Zn2SnGe2O8 (C2/m)

This crystal was modelled from Zn2Ge3O8 (C2/m) by replacing 33.3% of the Ge by Sn in an ordered pattern.

Method
Our DFT code relaxed the cell in r2SCAN, with our DFT code's soft PAW datasets, plane waves to 500 eV, Gaussian smearing of 0.02 eV. That geometry also served for the hybrid HSE06 (our DFT code). A copy was also relaxed with PBEsol (our DFT code).

Computing times, on virtual CPUs of a shared AMD EPYC server
Method | k-points | One run
r2SCAN (our DFT code) | 6×6×6 | 91 s on 1 CPU
PBEsol (our DFT code) | 6×6×6 | 77 s on 1 CPU
r2SCAN+D3(BJ)-ATM (our DFT code) | 6×6×6 | 65 s on 1 CPU
LMBJ (VASP) | 6×6×6 | not given
HSE06 (our DFT code) | 3×3×3 | 54 s on 1 CPU
N12-SX (VASP) | 3×3×3 | not given
HSE06+BSE (VASP) | 5×5×5 | not given
One run is the wall time to compute the 13-atom cell from scratch, at fixed geometry with those k-points, plus any analysis of its bands, orbitals and charges, which differs between methods. The time of a method with +BSE in its name includes its semilocal bands and screening, but not the run whose gap it borrows.

Structure
data_Zn2SnGe2O8
_symmetry_space_group_name_H-M 'C2/m'
_symmetry_Int_Tables_number 12
_cell_length_a 9.928
_cell_length_b 5.726
_cell_length_c 5.16
_cell_angle_alpha 90
_cell_angle_beta 103.32
_cell_angle_gamma 90
loop_
_atom_site_label
_atom_site_fract_x
_atom_site_fract_y
_atom_site_fract_z
O1 0.1015 0 0.3907
O2 0.6007 0 0.3912
O3 0.3798 0.2633 0.1477
Zn1 0.706 0 0.1092
Sn1 0 0 0
Ge1 0 0.2598 0.5

Zn has 5 O at 1.98 to 2.17 Å; Sn has 6 O at 2.04 to 2.06 Å; Ge has 6 O at 1.86 to 1.95 Å.

Properties
Property | r2SCAN | HSE06 | PBEsol
Band gap (eV) | 2.50 | 3.72 | 1.76
Formation energy (eV/atom) | −1.700 | n/a | −1.601
Volume per atom (Å³) | 10.98 | n/a | 11.03
Mean static permittivity | 11.5 | n/a | 12.3
Harmonic-mean electron mass (m_e) | 0.269 | n/a | 0.243

In r2SCAN the gap is indirect; the valence edge is mainly O p; the conduction edge is mainly Zn s, O s and Ge s. Excitons were added by the Bethe-Salpeter equation (HSE06+BSE, in VASP), on r2SCAN bands moved rigidly to the gap of HSE06. The equation's k-mesh and limited bands can put its refractive index 5% off, or 10% near the absorption edge. HSE06's gap is often 1 to 3 eV too narrow in a wide-gap crystal, and about 1 eV in a thin film, which puts the excitons too low by as much, and an index up to 15% too high. In HSE06+BSE, the mean refractive index at 589 nm is 2.00.

Stability
At 0 K, r2SCAN finds no imaginary vibration at the zone centre, though PBEsol finds almost no stiffness against one strain.